Relaxed structures: VNi5In

In VNi5In, one Ni atom in 20 (10-fold site) was replaced by Mn or Zn. All runs used one cell of 28 atoms, in which the atoms and the lattice relaxed.

VNi5In (P4/mmm), relaxed in HISS:
{"group": "P4/mmm", "cell": {"a": 3.508, "c": 7.211}, "sites": [["In", "1d", 0.5, 0.5, 0.5], ["Ni", "1c", 0.5, 0.5, 0], ["Ni", "4i", 0, 0.5, 0.2307], ["V", "1a", 0, 0, 0]]}

VNi5In (P4/mmm), relaxed in HSE06:
{"group": "P4/mmm", "cell": {"a": 3.52, "c": 7.277}, "sites": [["In", "1d", 0.5, 0.5, 0.5], ["Ni", "1c", 0.5, 0.5, 0], ["Ni", "4i", 0, 0.5, 0.2304], ["V", "1a", 0, 0, 0]]}

Mn substituting for Ni (10-fold site) in VNi5In (P4/mmm), 1 in 20, spin-polarized, relaxed in r2SCAN:
28
Lattice="0 6.9956 0 -7.0629 0 0 3.5314 3.4978 7.427" pbc="T T T"
Ni -3.531 1.749 1.665
Ni -5.294 3.504 1.705
Ni -1.769 3.504 1.705
Ni -3.531 5.247 1.711
Ni 0 5.247 1.702
Ni -5.294 6.989 1.705
Ni -1.769 6.989 1.705
Mn 0 1.749 1.871
In -1.761 5.247 3.706
In 1.761 5.247 3.706
In -5.138 8.744 3.765
In -1.925 8.744 3.765
Ni -1.766 3.503 5.714
Ni 1.766 3.503 5.714
Ni -3.531 5.247 5.7
Ni 0 5.247 5.708
Ni -1.766 6.991 5.714
Ni 1.766 6.991 5.714
Ni 0 8.744 5.669
Ni -3.531 8.744 5.774
V 0 3.499 7.407
Ni -1.784 5.247 7.413
Ni 1.784 5.247 7.413
V -3.531 7.019 7.388
V 0 6.994 7.407
Ni -1.741 8.744 7.426
Ni 1.741 8.744 7.426
V -3.531 10.47 7.388

Mn substituting for Ni (10-fold site) in VNi5In (P4/mmm), 1 in 20, spin-polarized, relaxed in PBEsol:
28
Lattice="0 6.9636 0 -7.0461 0 0 3.523 3.4818 7.3467" pbc="T T T"
V 0 0.014 0.013
V 0 3.467 0.013
Ni -5.267 5.223 0.003
Ni -1.779 5.223 0.003
Ni -3.523 1.741 1.684
Mn 0 1.741 1.689
Ni -5.277 3.483 1.703
Ni -1.769 3.483 1.703
Ni -3.523 5.223 1.702
Ni 0 5.223 1.698
Ni -5.277 6.962 1.703
Ni -1.769 6.962 1.703
In -5.28 5.223 3.672
In -1.766 5.223 3.672
In -5.218 8.705 3.7
In -1.828 8.705 3.7
Ni -1.766 3.48 5.648
Ni 1.766 3.48 5.648
Ni -3.523 5.223 5.642
Ni 0 5.223 5.63
Ni -1.766 6.965 5.648
Ni 1.766 6.965 5.648
Ni 0 8.705 5.625
Ni -3.523 8.705 5.682
V 0 3.48 7.332
Ni -1.745 5.223 7.329
Ni 1.745 5.223 7.329
V 0 6.965 7.332

Zn substituting for Ni (10-fold site) in VNi5In (P4/mmm), 1 in 20, relaxed in r2SCAN:
28
Lattice="0 6.9743 0 -7.0204 0 0 3.5102 3.4871 7.487" pbc="T T T"
Ni -5.255 5.231 0.015
Ni -1.766 5.231 0.015
Ni -3.51 1.744 1.671
Ni -5.28 3.479 1.723
Ni -1.74 3.479 1.723
Ni -3.51 5.231 1.726
Ni 0 5.231 1.715
Ni -5.28 6.982 1.723
Ni -1.74 6.982 1.723
Zn 0 1.744 1.847
In -1.745 5.231 3.738
In 1.745 5.231 3.738
In -5.13 8.718 3.788
In -1.89 8.718 3.788
Ni -1.749 3.487 5.762
Ni 1.749 3.487 5.762
Ni -3.51 5.231 5.752
Ni 0 5.231 5.764
Ni -1.749 6.974 5.762
Ni 1.749 6.974 5.762
Ni -3.51 8.718 5.813
Ni 0 8.718 5.76
V -3.51 7.014 7.423
V -3.51 10.421 7.423
V 0 3.493 7.481
Ni -1.779 5.231 7.459
Ni 1.779 5.231 7.459
V 0 6.969 7.481

Zn substituting for Ni (10-fold site) in VNi5In (P4/mmm), 1 in 20, relaxed in PBEsol:
28
Lattice="0 6.9481 0 -6.995 0 0 3.4975 3.474 7.4606" pbc="T T T"
Ni -5.235 5.211 0.013
Ni -1.76 5.211 0.013
Ni -3.498 1.737 1.671
Ni -5.259 3.467 1.72
Ni -1.736 3.467 1.72
Ni -3.498 5.211 1.723
Ni 0 5.211 1.711
Ni -5.259 6.955 1.72
Ni -1.736 6.955 1.72
Zn 0 1.737 1.845
In -1.739 5.211 3.724
In 1.739 5.211 3.724
In -5.113 8.685 3.773
In -1.882 8.685 3.773
Ni -1.743 3.475 5.739
Ni 1.743 3.475 5.739
Ni -3.498 5.211 5.73
Ni 0 5.211 5.74
Ni -1.743 6.947 5.739
Ni 1.743 6.947 5.739
Ni 0 8.685 5.732
Ni -3.498 8.685 5.79
Ni -1.77 5.211 7.434
Ni 1.77 5.211 7.434
V -3.498 6.987 7.4
V -3.498 10.383 7.4
V 0 3.479 7.454
V 0 6.943 7.454

Zn substituting for Ni (10-fold site) in VNi5In (P4/mmm), 1 in 20, relaxed in HISS:
28
Lattice="0 6.9614 0 -6.9901 0 0 3.4951 3.4807 7.3954" pbc="T T T"
Ni -5.233 5.221 0.022
Ni -1.757 5.221 0.022
Ni -3.495 1.74 1.627
Ni -5.265 3.468 1.701
Ni -1.725 3.468 1.701
Ni -3.495 5.221 1.707
Ni 0 5.221 1.693
Ni -5.265 6.975 1.701
Ni -1.725 6.975 1.701
Zn 0 1.74 1.84
In -1.73 5.221 3.69
In 1.73 5.221 3.69
In -5.086 8.702 3.749
In -1.904 8.702 3.749
Ni -1.742 3.48 5.693
Ni 1.742 3.48 5.693
Ni -3.495 5.221 5.669
Ni 0 5.221 5.703
Ni -1.742 6.962 5.693
Ni 1.742 6.962 5.693
Ni 0 8.702 5.695
Ni -3.495 8.702 5.752
V -3.495 7.01 7.309
V -3.495 10.393 7.309
V 0 3.488 7.391
Ni -1.791 5.221 7.37
Ni 1.791 5.221 7.37
V 0 6.954 7.391

Zn substituting for Ni (10-fold site) in VNi5In (P4/mmm), 1 in 20, relaxed in HSE06:
28
Lattice="0 6.9767 0 -7.0306 0 0 3.5153 3.4884 7.4532" pbc="T T T"
Ni -5.263 5.233 0.023
Ni -1.768 5.233 0.023
Ni -3.515 1.744 1.637
Ni -5.293 3.476 1.713
Ni -1.738 3.476 1.713
Ni -3.515 5.233 1.715
Ni 0 5.233 1.71
Ni -5.293 6.989 1.713
Ni -1.738 6.989 1.713
Zn 0 1.744 1.855
In -1.748 5.233 3.719
In 1.748 5.233 3.719
In -5.107 8.721 3.778
In -1.924 8.721 3.778
Ni -1.753 3.487 5.738
Ni 1.753 3.487 5.738
Ni -3.515 5.233 5.723
Ni 0 5.233 5.74
Ni -1.753 6.978 5.738
Ni 1.753 6.978 5.738
Ni 0 8.721 5.738
Ni -3.515 8.721 5.806
V 0 3.495 7.447
Ni -1.791 5.233 7.422
Ni 1.791 5.233 7.422
V -3.515 7.022 7.373
V 0 6.97 7.447
V -3.515 10.419 7.373
